Cu5Pt3 (P-6m2)

This crystal was built from Cu5Al3 (P-6m2; itself made from IrAl3 by substitution) by replacing Al by Co, then replacing Co by Pt.

VASP relaxed the cell in PBE, with PBE PAW potentials (Cu, Pt), a 500 eV cutoff, Gaussian smearing of 0.1 eV. A copy was also relaxed with the machine-learned potential SevenNet-0, r2SCAN (our DFT code) and PBEsol (our DFT code).

Computing times, on virtual CPUs of a shared Intel Xeon (Granite Rapids) server
Method | k-points | One run
PBE (VASP) | 11×11×5 | not given
PBEsol (our DFT code) | 11×11×5 | 36 s on 1 CPU
r2SCAN (our DFT code) | 11×11×5 | 84 s on 1 CPU
SevenNet-0 | n/a | under 1 s on 1 CPU
One run is the wall time to compute the 8-atom cell from scratch, at fixed geometry with those k-points, plus any analysis of its bands, orbitals and charges, which differs between methods.

A machine-learned potential finds that this structure, once disturbed, distorts and gains at least 170 meV per atom. The density of states is a broadened average over interpolated bands, and can be 20% or more from the value at the Fermi level itself. The orbitals' densities at the program's own Fermi level add up to more than the PBE density of states. Two such values in three are over 10% too low, and some by half.

The crystal is hexagonal (P-6m2). Its primitive cell in fractional coordinates:
a, b, c = 4.16, 4.16, 7.611 Å; α, β, γ = 90°, 90°, 120°
Pt 0 0 0.5
Pt 0.6667 0.3333 0.8266
Pt 0.6667 0.3333 0.1734
Cu 0 0 0
Cu 0.3333 0.6667 0.3323
Cu 0.3333 0.6667 0.6677
Cu 0.3333 0.6667 0
Cu 0.6667 0.3333 0.5

At 0 K, SevenNet-0 finds it unstable, with imaginary vibration at the zone centre (down to 47i cm⁻¹). In PBE it is unstable against its elements.

Property | Method and value
Formation energy (eV/atom) | PBE gives 0.062, SevenNet-0 gives 0.020, r2SCAN gives 0.041, PBEsol gives 0.098
Volume per atom (Å³) | PBE gives 14.26, SevenNet-0 gives 14.17, r2SCAN gives 13.78, PBEsol gives 13.57
Bulk modulus (GPa) | SevenNet-0 gives 165
Density of states at E_F (states/eV per atom) | PBE gives 0.40, r2SCAN gives 0.35, PBEsol gives 0.41

It has no band gap in PBE, and the states at the Fermi level are mainly Pt d and Cu d.